Relaxed structures: MgCdZnTe3

In MgCdZnTe3, every Mg atom was replaced by Be or Sn. Each began in the structure of MgCdZnTe3, and the atoms and the lattice relaxed within its symmetry.

MgCdZnTe3 (P3m1), relaxed in PBEsol (VASP):
{"group": "P3m1", "cell": {"a": 4.474, "c": 11.008}, "sites": [["Cd", "1a", 0, 0, 0.4969], ["Mg", "1b", "1/3", "2/3", 0.8397], ["Te", "1a", 0, 0, 0.7514], ["Te", "1b", "1/3", "2/3", 0.0937], ["Te", "1c", "2/3", "1/3", 0.4036], ["Zn", "1c", "2/3", "1/3", 0.1648]]}

MgCdZnTe3 (P3m1), relaxed in LDA (GPAW):
{"group": "P3m1", "cell": {"a": 4.409, "c": 10.854}, "sites": [["Cd", "1a", 0, 0, 0.4964], ["Mg", "1b", "1/3", "2/3", 0.8398], ["Te", "1a", 0, 0, 0.7502], ["Te", "1b", "1/3", "2/3", 0.0945], ["Te", "1c", "2/3", "1/3", 0.4038], ["Zn", "1c", "2/3", "1/3", 0.1654]]}

BeCdZnTe3 (P3m1), relaxed in PBEsol (VASP):
{"group": "P3m1", "cell": {"a": 4.27, "c": 10.62}, "sites": [["Be", "1b", "1/3", "2/3", 0.8407], ["Cd", "1a", 0, 0, 0.5129], ["Te", "1a", 0, 0, 0.7753], ["Te", "1b", "1/3", "2/3", 0.069], ["Te", "1c", "2/3", "1/3", 0.3988], ["Zn", "1c", "2/3", "1/3", 0.1534]]}

BeCdZnTe3 (P3m1), relaxed in LDA (GPAW):
{"group": "P3m1", "cell": {"a": 4.214, "c": 10.459}, "sites": [["Be", "1b", "1/3", "2/3", 0.8402], ["Cd", "1a", 0, 0, 0.5124], ["Te", "1a", 0, 0, 0.7744], ["Te", "1b", "1/3", "2/3", 0.0699], ["Te", "1c", "2/3", "1/3", 0.3993], ["Zn", "1c", "2/3", "1/3", 0.1538]]}
